Relaxed structures from a DFT study of In on Sb's site in Sb2Se3 (Pnma)

They can include metastable forms and reference structures, such as a clean host or a free molecule. Learned potentials proposed many of the starting structures, and made any amorphous part.

A periodic cell (InSb23Se36, charge -2), relaxed in r2SCAN+rVV10:
60
Lattice="0 0 -11.609 0 -11.9659 0 -12.0115 0 0" pbc="T T T"
Sb -4.244 -8.94 -11.155
Sb -4.307 -4.977 -11.181
Sb -4.239 -1.005 -11.162
Se -10.392 -8.864 -11.094
Se -10.381 -1.196 -11.128
Se -10.457 -5.027 -10.994
Se -6.653 -8.983 -10.106
Se -6.657 -4.983 -10.066
Se -6.643 -0.998 -10.116
In -11.946 -11.012 -9.674
Sb -11.623 -7.035 -9.728
Sb -11.617 -2.994 -9.748
Se -3.466 -10.971 -9.344
Se -3.478 -6.975 -9.343
Se -3.473 -2.983 -9.349
Se -9.5 -2.985 -8.056
Se -9.453 -10.967 -8.012
Se -9.502 -6.995 -8.039
Sb -5.662 -10.94 -7.784
Sb -5.655 -6.94 -7.78
Sb -5.643 -2.97 -7.779
Se -0.654 -4.961 -7.266
Se -0.661 -8.947 -7.22
Se -0.676 -1.003 -7.22
Se -4.467 -8.941 -6.434
Se -4.456 -4.955 -6.431
Se -4.465 -0.956 -6.424
Sb -10.234 -9.038 -6.286
Sb -10.242 -0.951 -6.304
Sb -10.297 -4.998 -6.239
Sb -1.736 -6.975 -5.402
Sb -1.737 -2.93 -5.367
Sb -1.721 -10.937 -5.34
Se -7.518 -7.034 -5.159
Se -7.512 -3.025 -5.16
Se -7.467 -11.013 -5.139
Se -11.345 -10.966 -4.298
Se -11.392 -6.944 -4.28
Se -11.397 -3.011 -4.246
Sb -6.3 -9.005 -3.796
Sb -6.387 -5.022 -3.763
Sb -6.288 -1.046 -3.804
Se -2.51 -8.937 -3.562
Se -2.572 -4.981 -3.551
Se -2.507 -0.984 -3.543
Se -8.496 -8.985 -2.257
Se -8.579 -5 -2.252
Se -8.493 -1.012 -2.264
Sb -0.402 -4.976 -2.097
Sb -0.345 -8.94 -1.955
Sb -0.323 -0.99 -1.965
Se -5.355 -10.968 -1.476
Se -5.385 -6.979 -1.463
Se -5.371 -3.009 -1.486
Se -1.601 -10.929 -0.718
Se -1.556 -6.975 -0.599
Se -1.532 -2.947 -0.621
Sb -7.742 -10.99 -0.428
Sb -7.831 -7.043 -0.417
Sb -7.816 -2.964 -0.426

A periodic cell (InSb23Se36), relaxed in r2SCAN+rVV10:
60
Lattice="0 0 -11.609 0 -11.9659 0 -12.0115 0 0" pbc="T T T"
Sb -4.247 -8.95 -11.154
Sb -4.269 -4.965 -11.184
Sb -4.251 -0.98 -11.153
Se -10.358 -8.744 -11.078
Se -10.378 -1.273 -11.095
Se -10.498 -5.021 -10.972
In -11.347 -10.976 -10.121
Se -6.641 -8.963 -10.129
Se -6.64 -4.981 -10.116
Se -6.647 -1.003 -10.129
Sb -11.705 -6.986 -9.661
Sb -11.712 -3.033 -9.693
Se -3.455 -6.97 -9.357
Se -3.453 -2.977 -9.36
Se -3.489 -10.957 -9.346
Se -9.637 -10.984 -8.087
Se -9.561 -6.958 -8.025
Se -9.578 -3.028 -8.04
Sb -5.68 -10.93 -7.807
Sb -5.634 -6.938 -7.796
Sb -5.632 -2.959 -7.793
Se -0.706 -8.998 -7.314
Se -0.711 -0.975 -7.287
Se -0.716 -4.986 -7.18
Se -4.481 -8.945 -6.437
Se -4.462 -4.944 -6.426
Se -4.483 -0.943 -6.436
Sb -10.343 -9.017 -6.273
Sb -10.339 -0.992 -6.275
Sb -10.294 -5.004 -6.246
Sb -1.772 -6.999 -5.359
Sb -1.773 -2.954 -5.361
Sb -1.781 -10.959 -5.346
Se -7.565 -11.002 -5.2
Se -7.544 -7.013 -5.204
Se -7.543 -3.021 -5.207
Se -11.397 -10.968 -4.313
Se -11.413 -7.03 -4.267
Se -11.421 -2.955 -4.253
Sb -6.364 -9.003 -3.862
Sb -6.36 -1.025 -3.866
Sb -6.386 -5.013 -3.824
Se -2.547 -9.021 -3.478
Se -2.531 -4.979 -3.548
Se -2.536 -0.928 -3.475
Se -8.524 -8.979 -2.275
Se -8.565 -4.989 -2.274
Se -8.523 -1.002 -2.275
Sb -0.344 -8.915 -1.999
Sb -0.367 -4.979 -2.013
Sb -0.311 -1.042 -2.024
Se -5.34 -10.965 -1.518
Se -5.324 -6.967 -1.529
Se -5.33 -2.997 -1.527
Se -1.548 -6.957 -0.624
Se -1.538 -2.979 -0.645
Sb -7.708 -10.979 -0.477
Sb -7.717 -6.99 -0.486
Sb -7.721 -2.992 -0.478
Se -1.359 -10.973 -0.369

A periodic cell (InSb23Se36, charge -1, atomic moments summing to 0.6 μB), relaxed in r2SCAN+rVV10:
60
Lattice="0 0 -11.609 0 -11.9659 0 -12.0115 0 0" pbc="T T T"
Sb -4.246 -8.94 -11.174
Sb -4.279 -4.965 -11.187
Sb -4.244 -0.984 -11.174
Se -10.422 -1.175 -11.07
Se -10.419 -8.886 -11.042
Se -10.456 -5.04 -11.009
Se -6.643 -8.968 -10.12
Se -6.641 -4.981 -10.092
Se -6.639 -0.995 -10.126
In -11.712 -11.01 -9.76
Sb -11.661 -7.015 -9.721
Sb -11.66 -3.027 -9.746
Se -3.478 -10.958 -9.36
Se -3.464 -6.971 -9.361
Se -3.463 -2.975 -9.363
Se -9.537 -3.016 -8.063
Se -9.486 -10.966 -8.036
Se -9.532 -6.978 -8.044
Sb -5.658 -10.93 -7.798
Sb -5.636 -6.936 -7.801
Sb -5.635 -2.96 -7.799
Se -0.673 -8.987 -7.286
Se -0.677 -0.96 -7.301
Se -0.689 -4.973 -7.227
Se -4.47 -8.937 -6.436
Se -4.46 -4.944 -6.438
Se -4.473 -0.946 -6.431
Sb -10.275 -9.024 -6.29
Sb -10.278 -0.972 -6.317
Sb -10.298 -5.005 -6.25
Sb -1.749 -10.947 -5.359
Sb -1.745 -6.986 -5.394
Sb -1.745 -2.94 -5.38
Se -7.511 -11.008 -5.172
Se -7.535 -7.023 -5.187
Se -7.529 -3.024 -5.189
Se -11.373 -10.974 -4.315
Se -11.401 -6.986 -4.278
Se -11.405 -2.984 -4.263
Sb -6.339 -9 -3.831
Sb -6.387 -5.017 -3.807
Sb -6.326 -1.038 -3.841
Se -2.557 -4.968 -3.58
Se -2.536 -8.976 -3.54
Se -2.527 -0.963 -3.526
Se -8.517 -8.976 -2.266
Se -8.564 -4.992 -2.264
Se -8.507 -1.003 -2.268
Sb -0.386 -4.976 -2.087
Sb -0.361 -8.954 -1.982
Sb -0.33 -1.008 -1.997
Se -5.35 -10.964 -1.502
Se -5.367 -6.968 -1.495
Se -5.364 -2.999 -1.503
Se -1.51 -10.96 -0.566
Se -1.552 -6.965 -0.632
Se -1.538 -2.972 -0.641
Sb -7.726 -10.976 -0.452
Sb -7.777 -2.973 -0.452
Sb -7.78 -7.012 -0.448

A periodic cell (InSb23Se36, charge -2), relaxed in r2SCAN+rVV10:
60
Lattice="0 0 -11.609 0 -11.9659 0 -12.0115 0 0" pbc="T T T"
Sb -4.358 -9.048 -11.306
Sb -4.359 -0.923 -11.283
Sb -4.184 -4.98 -11.092
Se -10.457 -5.028 -10.966
Se -10.445 -9.011 -10.895
Se -10.414 -1.034 -10.893
Se -6.57 -4.992 -10.078
Se -6.604 -8.909 -10.028
Se -6.615 -1.048 -10.025
Sb -11.735 -6.984 -9.651
Sb -11.72 -3.043 -9.679
Sb -11.691 -11.002 -9.628
Se -3.455 -10.964 -9.438
Se -3.347 -6.976 -9.401
Se -3.379 -2.996 -9.38
Se -9.546 -3.023 -8.054
Se -9.519 -10.971 -8.035
Se -9.555 -6.968 -8.05
Sb -5.513 -6.984 -7.86
Sb -5.551 -2.956 -7.853
Sb -5.566 -10.955 -7.835
Se -0.662 -8.953 -7.262
Se -0.659 -0.991 -7.266
Se -0.666 -4.972 -7.202
Se -4.416 -8.979 -6.429
Se -4.401 -4.953 -6.388
Se -4.414 -0.958 -6.442
Sb -10.267 -1.018 -6.253
Sb -10.269 -8.978 -6.244
Sb -10.252 -4.992 -6.231
Sb -1.751 -2.986 -5.364
Sb -1.76 -10.938 -5.339
Se -7.504 -7.01 -5.271
Sb -1.753 -6.933 -5.349
Se -7.518 -3.05 -5.261
Se -7.598 -11.009 -5.168
Se -11.36 -10.964 -4.307
Se -11.368 -6.99 -4.283
Se -11.374 -2.964 -4.288
Sb -6.335 -5.022 -3.961
Sb -6.481 -1.024 -3.754
Sb -6.5 -9.007 -3.744
Se -2.489 -8.957 -3.517
Se -2.482 -4.96 -3.515
Se -2.488 -0.97 -3.519
Se -8.668 -8.883 -2.282
Se -8.528 -4.993 -2.298
Se -8.629 -1.097 -2.285
Sb -0.295 -8.941 -2.006
Sb -0.279 -4.947 -2.002
Sb -0.299 -0.955 -2.017
Se -5.38 -6.993 -1.548
Se -5.373 -2.991 -1.539
Se -5.465 -10.973 -1.434
Se -1.465 -10.924 -0.6
Se -1.48 -6.931 -0.648
Se -1.474 -2.951 -0.636
Sb -7.767 -6.994 -0.522
Sb -7.767 -2.998 -0.533
In -8.112 -10.97 -0.17

A periodic cell (InSb23Se36), relaxed in r2SCAN+rVV10:
60
Lattice="0 0 -11.609 0 -11.9659 0 -12.0115 0 0" pbc="T T T"
Sb -4.257 -0.943 -11.259
Sb -4.254 -8.95 -11.248
Sb -4.292 -4.936 -11.127
Se -10.459 -9.044 -10.951
Se -10.512 -5.049 -10.961
Se -10.483 -1.069 -10.946
Se -6.704 -9.056 -10.258
Se -6.703 -0.852 -10.27
Se -6.673 -4.969 -10.081
Sb -11.672 -11.025 -9.61
Sb -11.682 -7.051 -9.614
Sb -11.706 -3.045 -9.607
Se -3.469 -10.941 -9.404
Se -3.51 -6.982 -9.364
Se -3.529 -2.931 -9.354
Se -9.502 -11.006 -8.034
Se -9.516 -7.017 -8.046
Se -9.532 -3.029 -8.047
Sb -5.617 -10.922 -7.8
Sb -5.661 -6.947 -7.783
Sb -5.686 -2.941 -7.763
Se -0.65 -8.997 -7.269
Se -0.648 -5.013 -7.284
Se -0.656 -1.017 -7.276
Se -4.472 -8.932 -6.415
Se -4.523 -4.933 -6.444
Se -4.477 -0.944 -6.417
Sb -10.272 -9.021 -6.236
Sb -10.276 -5.032 -6.24
Sb -10.279 -1.044 -6.237
Sb -1.739 -10.971 -5.334
Sb -1.744 -6.99 -5.345
Sb -1.745 -2.99 -5.349
Se -7.546 -10.975 -5.175
Se -7.58 -6.999 -5.166
Se -7.587 -2.969 -5.163
Se -11.367 -10.991 -4.294
Se -11.375 -6.998 -4.298
Se -11.376 -3.023 -4.305
Sb -6.39 -8.987 -3.798
Sb -6.447 -4.99 -3.791
Sb -6.39 -0.989 -3.8
Se -2.474 -8.972 -3.536
Se -2.535 -4.993 -3.544
Se -2.474 -1.016 -3.539
Se -8.542 -9.034 -2.17
Se -8.603 -4.965 -2.242
Se -8.543 -0.902 -2.151
Sb -0.305 -8.95 -1.963
Sb -0.377 -4.974 -1.969
Sb -0.306 -0.999 -1.96
Se -5.025 -10.942 -1.699
Se -5.398 -6.941 -1.502
Se -5.394 -2.984 -1.497
Se -1.459 -10.954 -0.598
In -7.383 -10.942 -0.61
Se -1.549 -6.974 -0.618
Se -1.554 -2.962 -0.618
Sb -7.779 -6.981 -0.43
Sb -7.78 -2.951 -0.433

A periodic cell (InSb23Se36, charge -1, atomic moments summing to 0.6 μB), relaxed in r2SCAN+rVV10:
60
Lattice="0 0 -11.609 0 -11.9659 0 -12.0115 0 0" pbc="T T T"
Sb -4.315 -8.976 -11.264
Sb -4.312 -0.911 -11.26
Sb -4.24 -4.945 -11.121
Se -10.484 -5.052 -10.956
Se -10.425 -9.067 -10.942
Se -10.456 -1.065 -10.934
Se -6.66 -8.957 -10.12
Se -6.625 -4.965 -10.086
Se -6.66 -0.95 -10.13
Sb -11.677 -11.025 -9.632
Sb -11.681 -7.046 -9.63
Sb -11.707 -3.051 -9.635
Se -3.476 -10.939 -9.415
Se -3.431 -6.964 -9.391
Se -3.461 -2.954 -9.375
Se -9.526 -3.034 -8.052
Se -9.514 -11.003 -8.033
Se -9.515 -7.016 -8.047
Sb -5.598 -10.927 -7.797
Sb -5.589 -6.953 -7.821
Sb -5.617 -2.939 -7.803
Se -0.652 -8.986 -7.261
Se -0.65 -5.011 -7.259
Se -0.655 -1.011 -7.269
Se -4.446 -8.937 -6.424
Se -4.465 -4.929 -6.417
Se -4.449 -0.939 -6.426
Sb -10.263 -9.019 -6.239
Sb -10.261 -5.025 -6.24
Sb -10.269 -1.05 -6.245
Sb -1.742 -2.997 -5.355
Sb -1.749 -10.966 -5.334
Sb -1.74 -6.98 -5.346
Se -7.573 -10.978 -5.169
Se -7.544 -6.994 -5.227
Se -7.556 -2.999 -5.209
Se -11.362 -10.992 -4.298
Se -11.364 -7.002 -4.289
Se -11.365 -3.013 -4.303
Sb -6.405 -4.991 -3.88
Sb -6.448 -8.986 -3.767
Sb -6.445 -0.985 -3.75
Se -2.492 -8.974 -3.524
Se -2.505 -4.986 -3.534
Se -2.488 -1.006 -3.53
Se -8.563 -4.968 -2.266
Se -8.613 -8.929 -2.241
Se -8.605 -1.002 -2.224
Sb -0.297 -8.96 -1.996
Sb -0.324 -4.976 -1.99
Sb -0.307 -0.987 -1.985
Se -5.285 -10.943 -1.565
Se -5.396 -6.958 -1.521
Se -5.394 -2.972 -1.519
Se -1.475 -10.947 -0.609
Se -1.502 -6.967 -0.631
Se -1.512 -2.969 -0.625
Sb -7.776 -6.973 -0.47
Sb -7.771 -2.966 -0.462
In -7.762 -10.934 -0.399

A periodic cell (InSb47Se72, charge -1, atomic moments summing to 0.6 μB), relaxed in r2SCAN+rVV10:
120
Lattice="0 11.9659 11.609 0 11.9659 -11.609 -12.0115 0 11.609" pbc="T T T"
Se -0.654 10.984 -7.3
Se -0.656 14.971 -7.292
Sb -1.758 8.982 -5.378
Sb -1.765 12.977 -5.36
Sb -6.386 10.98 -3.819
Se -2.536 6.997 -3.559
Se -2.532 10.979 -3.557
Se -2.534 14.966 -3.551
Se -8.548 10.992 -2.243
Sb -0.357 3.011 -1.992
Sb -0.371 6.991 -1.985
Sb -0.365 10.98 -1.985
Sb -0.361 14.961 -1.986
Sb -0.368 18.956 -1.982
Se -5.378 9.001 -1.494
Se -5.381 12.988 -1.489
Se -5.379 16.975 -1.498
Se -1.551 5.004 -0.631
Se -1.546 8.994 -0.622
Se -1.546 12.974 -0.617
Se -1.542 16.959 -0.623
Se -1.55 20.96 -0.629
Sb -7.75 8.983 -0.441
Sb -7.76 12.981 -0.434
Sb -4.274 14.999 0.446
Sb -4.265 6.996 0.482
Sb -4.274 10.99 0.452
Sb -4.264 18.998 0.476
Se -10.481 10.977 0.633
Se -6.654 7.002 1.509
Se -6.656 10.994 1.5
Se -6.655 14.982 1.499
Sb -11.665 12.981 1.975
Se -3.476 5.004 2.235
Se -3.477 20.977 2.233
Se -3.479 9 2.264
Se -3.485 12.99 2.254
Se -3.474 16.98 2.257
Se -9.5 8.987 3.556
Se -9.501 12.98 3.561
Se -9.508 16.968 3.561
Sb -5.64 5.007 3.775
Sb -5.661 9.009 3.839
Sb -5.642 13 3.839
Sb -5.653 16.989 3.833
Sb -5.641 20.991 3.771
Se -0.659 6.986 4.326
Se -0.662 10.979 4.324
Se -0.657 14.968 4.319
Se -0.65 18.964 4.31
Se -4.475 3.015 5.16
Se -4.487 7.008 5.182
Se -4.48 11.003 5.199
Se -4.477 14.989 5.2
Se -4.482 18.988 5.178
Se -4.473 22.976 5.161
Sb -10.277 6.995 5.363
Sb -10.284 10.982 5.364
Sb -10.285 14.967 5.368
Sb -10.283 18.955 5.368
Sb -1.76 5.002 6.243
Sb -1.759 16.964 6.244
Sb -1.763 8.987 6.255
Sb -1.763 12.976 6.252
Se -7.557 1.01 6.427
Se -7.566 4.983 6.423
Se -7.556 8.978 6.411
Se -7.553 16.98 6.409
Se -7.566 20.968 6.423
Se -7.58 12.977 6.453
Se -11.386 5.004 7.298
Se -11.39 8.991 7.295
Se -11.388 12.973 7.298
Se -11.394 16.956 7.309
Sb -6.386 3.001 7.792
Sb -6.398 6.984 7.765
Sb -6.434 14.963 7.85
Sb -6.391 18.964 7.76
Sb -6.436 10.988 7.854
Se -2.539 6.99 8.059
Se -2.531 10.981 8.061
Se -2.528 14.98 8.056
Se -8.554 18.977 9.349
Se -8.55 3.011 9.365
Se -8.56 6.997 9.353
Se -8.602 10.968 9.37
Se -8.603 15.008 9.364
Sb -0.358 10.977 9.62
Se -5.404 8.997 10.103
Se -5.294 12.991 10.065
Se -5.403 16.981 10.104
Se -1.515 12.986 10.989
Sb -7.797 9.023 11.141
Sb -7.795 16.949 11.136
Sb -7.754 5.014 11.165
In -7.785 12.99 11.195
Sb -4.331 11.056 11.95
Sb -4.334 14.94 11.955
Se -10.479 3.011 12.243
Se -10.492 6.992 12.244
Se -10.492 18.953 12.242
Se -10.463 10.982 12.257
Se -10.461 14.948 12.253
Se -6.652 7.004 13.115
Se -6.682 11.012 13.076
Se -6.684 14.968 13.083
Sb -11.675 5.004 13.598
Sb -11.683 8.992 13.59
Sb -11.664 12.974 13.592
Sb -11.671 16.958 13.589
Sb -11.672 20.956 13.6
Se -3.499 12.99 13.806
Se -9.514 8.981 15.169
Se -9.504 12.97 15.178
Se -9.503 16.963 15.165
Sb -5.645 12.996 15.391
Sb -10.287 10.974 16.974
Sb -10.282 14.971 16.973
Se -11.391 8.984 18.917
Se -11.389 12.978 18.912

A periodic cell (InSb47Se72, charge -2), relaxed in r2SCAN+rVV10:
120
Lattice="0 11.9659 11.609 0 11.9659 -11.609 -12.0115 0 11.609" pbc="T T T"
Se -0.673 10.969 -7.284
Se -0.674 14.963 -7.283
Sb -1.777 8.962 -5.378
Sb -1.803 12.964 -5.338
Sb -6.4 10.968 -3.817
Se -2.55 6.986 -3.525
Se -2.556 10.976 -3.531
Se -2.553 14.95 -3.53
Se -8.565 10.964 -2.24
Sb -0.371 2.994 -1.992
Sb -0.363 6.973 -1.982
Sb -0.374 10.976 -1.993
Sb -0.37 14.956 -1.993
Sb -0.362 18.953 -1.979
Se -5.383 8.977 -1.506
Se -5.402 12.963 -1.504
Se -5.381 16.949 -1.506
Se -1.544 4.988 -0.615
Se -1.537 8.976 -0.613
Se -1.539 12.965 -0.595
Se -1.54 16.949 -0.616
Se -1.546 20.937 -0.613
Sb -7.749 8.966 -0.448
Sb -7.771 12.965 -0.426
Sb -4.294 10.962 0.431
Sb -4.297 14.968 0.431
Sb -4.257 6.962 0.53
Sb -4.257 18.967 0.522
Se -10.488 10.965 0.657
Se -6.654 6.991 1.525
Se -6.676 10.975 1.476
Se -6.679 14.955 1.476
Sb -11.684 12.964 1.989
Se -3.518 12.963 2.247
Se -3.44 5.035 2.274
Se -3.495 8.998 2.263
Se -3.494 16.928 2.261
Se -3.444 20.894 2.27
Se -9.519 8.967 3.575
Se -9.52 12.965 3.579
Se -9.517 16.961 3.574
Sb -5.644 4.946 3.707
Sb -5.649 20.972 3.71
Sb -5.659 12.96 3.849
Sb -5.674 8.971 3.867
Sb -5.671 16.949 3.867
Se -0.677 10.969 4.337
Se -0.679 14.96 4.337
Se -0.682 6.964 4.362
Se -0.679 18.962 4.363
Se -4.492 2.996 5.166
Se -4.489 7.031 5.221
Se -4.494 10.99 5.211
Se -4.49 14.93 5.208
Se -4.487 18.89 5.219
Se -4.497 22.923 5.165
Sb -10.291 6.978 5.385
Sb -10.303 10.971 5.387
Sb -10.303 14.959 5.386
Sb -10.293 18.952 5.383
Sb -1.778 4.998 6.233
Sb -1.793 8.963 6.28
Sb -1.778 12.96 6.261
Sb -1.788 16.959 6.282
Se -7.582 1.002 6.442
Se -7.576 4.989 6.434
Se -7.543 8.957 6.392
Se -7.542 16.975 6.395
Se -7.578 20.944 6.437
Se -7.629 12.968 6.465
Se -11.405 4.985 7.337
Se -11.419 8.993 7.327
Se -11.412 12.962 7.31
Se -11.42 16.935 7.33
Sb -6.347 6.975 7.72
Sb -6.35 18.958 7.727
Sb -6.394 2.997 7.786
Sb -6.494 10.975 7.87
Sb -6.488 14.958 7.876
Se -2.549 6.977 8.085
Se -2.559 10.969 8.087
Se -2.557 14.955 8.087
Se -8.545 6.975 9.333
Se -8.659 10.888 9.323
Se -8.657 15.038 9.323
Se -8.546 18.952 9.337
Se -8.56 2.999 9.366
Sb -0.374 10.967 9.618
Se -5.411 8.996 10.101
Se -5.414 16.929 10.099
Se -5.437 12.962 10.231
Se -1.521 12.962 11.011
Sb -7.827 8.984 11.067
Sb -7.827 16.936 11.07
Sb -7.748 4.994 11.158
In -8.133 12.962 11.427
Sb -4.383 14.862 11.945
Sb -4.382 11.055 11.955
Se -10.487 2.998 12.264
Se -10.49 6.984 12.255
Se -10.464 10.973 12.296
Se -10.465 14.962 12.298
Se -10.496 18.946 12.256
Se -6.652 6.969 13.13
Se -6.643 10.913 13.236
Se -6.641 15.009 13.232
Sb -11.683 4.988 13.6
Sb -11.722 8.962 13.568
Sb -11.688 12.965 13.604
Sb -11.725 16.966 13.576
Sb -11.687 20.939 13.602
Se -3.496 12.962 13.824
Se -9.544 8.962 15.179
Se -9.514 12.963 15.189
Se -9.548 16.965 15.18
Sb -5.657 12.96 15.367
Sb -10.299 10.961 16.977
Sb -10.301 14.959 16.978
Se -11.408 8.975 18.941
Se -11.405 12.962 18.935

A periodic cell (InSb47Se72), relaxed in r2SCAN+rVV10:
120
Lattice="0 11.9659 11.609 0 11.9659 -11.609 -12.0115 0 11.609" pbc="T T T"
Se -0.629 10.973 -7.314
Se -0.633 14.964 -7.312
Sb -1.73 8.979 -5.374
Sb -1.73 12.97 -5.37
Sb -6.357 10.985 -3.826
Se -2.533 6.987 -3.566
Se -2.52 10.973 -3.565
Se -2.519 14.96 -3.561
Se -8.524 10.988 -2.257
Sb -0.313 3.009 -2.005
Sb -0.361 6.988 -2.001
Sb -0.353 10.973 -1.991
Sb -0.349 14.959 -1.991
Sb -0.358 18.942 -1.996
Se -5.361 8.989 -1.495
Se -5.354 12.981 -1.493
Se -5.366 16.977 -1.5
Se -1.525 4.986 -0.641
Se -1.539 8.98 -0.636
Se -1.532 12.967 -0.633
Se -1.534 16.951 -0.632
Se -1.522 20.947 -0.637
Sb -7.743 8.982 -0.448
Sb -7.738 12.978 -0.447
Sb -4.262 6.99 0.441
Sb -4.255 10.988 0.44
Sb -4.26 14.988 0.437
Sb -4.265 18.993 0.436
Se -10.45 10.966 0.624
Se -6.644 6.985 1.491
Se -6.636 10.986 1.498
Se -6.638 14.979 1.497
Sb -11.633 12.97 1.967
Se -3.512 4.964 2.219
Se -3.479 8.984 2.25
Se -3.467 12.987 2.247
Se -3.479 16.988 2.244
Se -3.512 21.01 2.211
Se -9.472 8.982 3.54
Se -9.458 12.969 3.541
Se -9.475 16.954 3.54
Sb -5.649 5.003 3.819
Sb -5.657 8.995 3.801
Sb -5.634 12.988 3.816
Sb -5.656 16.982 3.791
Sb -5.649 20.97 3.808
Se -0.632 6.977 4.296
Se -0.635 10.971 4.303
Se -0.632 14.962 4.304
Se -0.627 18.957 4.291
Se -4.482 18.999 5.148
Se -4.448 3 5.158
Se -4.483 6.973 5.157
Se -4.467 10.977 5.177
Se -4.466 14.996 5.173
Se -4.449 22.964 5.155
Sb -10.257 6.99 5.346
Sb -10.257 10.979 5.347
Sb -10.261 14.956 5.348
Sb -10.26 18.942 5.347
Sb -1.734 4.992 6.239
Sb -1.73 8.98 6.239
Sb -1.731 12.968 6.243
Sb -1.726 16.956 6.237
Se -7.533 1.013 6.42
Se -7.54 4.985 6.418
Se -7.558 8.998 6.438
Se -7.53 12.985 6.424
Se -7.559 16.969 6.435
Se -7.544 20.975 6.413
Se -11.355 5.001 7.285
Se -11.361 8.983 7.288
Se -11.36 12.968 7.295
Se -11.364 16.952 7.291
Sb -6.356 3.001 7.788
Sb -6.382 6.992 7.783
Sb -6.358 10.992 7.792
Sb -6.354 14.97 7.788
Sb -6.381 18.967 7.777
Se -2.531 6.984 8.048
Se -2.492 10.961 8.046
Se -2.492 14.978 8.042
Se -8.543 6.994 9.344
Se -8.54 18.97 9.343
Se -8.526 3.004 9.35
Se -8.521 11.059 9.415
Se -8.516 14.913 9.414
Sb -0.312 10.957 9.606
Se -5.008 12.988 9.877
Se -5.379 8.983 10.079
Se -5.38 16.988 10.084
In -7.372 12.988 10.969
Se -1.451 12.967 10.979
Sb -7.748 5.011 11.158
Sb -7.763 9.027 11.151
Sb -7.763 16.945 11.154
Sb -4.241 11.021 11.916
Sb -4.239 14.969 11.926
Se -10.452 3.006 12.23
Se -10.475 6.992 12.224
Se -10.469 10.976 12.229
Se -10.464 14.954 12.228
Se -10.471 18.944 12.226
Se -6.686 11.113 12.921
Se -6.681 14.863 12.927
Se -6.647 7.015 13.096
Sb -11.647 4.996 13.584
Sb -11.654 8.987 13.585
Sb -11.647 12.968 13.59
Sb -11.645 16.948 13.586
Sb -11.646 20.942 13.588
Se -3.491 12.986 13.776
Se -9.481 8.978 15.149
Se -9.472 16.954 15.15
Se -9.474 12.966 15.157
Sb -5.612 12.986 15.409
Sb -10.259 10.968 16.959
Sb -10.257 14.961 16.96
Se -11.359 8.968 18.895
Se -11.359 12.968 18.904

A periodic cell (InSb23Se36), relaxed in HSE06:
60
Lattice="0 0 -11.609 0 -11.9659 0 -12.0115 0 0" pbc="T T T"
Sb -4.27 -8.95 -11.27
Sb -4.271 -0.932 -11.281
Sb -4.304 -4.935 -11.134
Se -10.475 -9.032 -10.938
Se -10.512 -5.045 -10.944
Se -10.498 -1.071 -10.932
Se -6.684 -9.059 -10.272
Se -6.68 -0.854 -10.279
Se -6.656 -4.969 -10.093
Sb -11.64 -11.024 -9.603
Sb -11.647 -7.042 -9.597
Sb -11.669 -3.051 -9.59
Se -3.502 -10.939 -9.438
Se -3.535 -6.983 -9.394
Se -3.557 -2.929 -9.387
Se -9.524 -11.006 -8.004
Se -9.528 -7.018 -8.015
Se -9.543 -3.029 -8.017
Sb -5.584 -10.922 -7.801
Sb -5.632 -6.942 -7.797
Sb -5.653 -2.945 -7.777
Se -0.636 -8.995 -7.256
Se -0.635 -5.011 -7.273
Se -0.64 -1.016 -7.262
Se -4.532 -4.936 -6.454
Se -4.477 -8.928 -6.431
Se -4.482 -0.95 -6.433
Sb -10.287 -9.023 -6.227
Sb -10.292 -5.035 -6.233
Sb -10.292 -1.048 -6.229
Sb -1.725 -6.988 -5.351
Sb -1.726 -2.986 -5.354
Sb -1.724 -10.969 -5.343
Se -7.547 -10.974 -5.151
Se -7.575 -7.001 -5.144
Se -7.587 -2.972 -5.141
Se -11.379 -10.991 -4.307
Se -11.384 -6.997 -4.313
Se -11.384 -3.023 -4.319
Sb -6.423 -8.988 -3.781
Sb -6.476 -4.991 -3.779
Sb -6.431 -0.993 -3.784
Se -2.469 -8.972 -3.565
Se -2.515 -4.991 -3.572
Se -2.466 -1.012 -3.566
Se -8.578 -4.966 -2.209
Se -8.523 -9.032 -2.137
Se -8.528 -0.909 -2.123
Sb -0.345 -8.951 -1.984
Sb -0.405 -4.974 -1.984
Sb -0.344 -0.997 -1.979
Se -5.004 -10.941 -1.697
Se -5.42 -6.943 -1.487
Se -5.418 -2.982 -1.479
Se -1.459 -10.955 -0.621
In -7.349 -10.946 -0.609
Se -1.536 -6.975 -0.634
Se -1.543 -2.966 -0.634
Sb -7.767 -6.985 -0.416
Sb -7.771 -2.953 -0.417
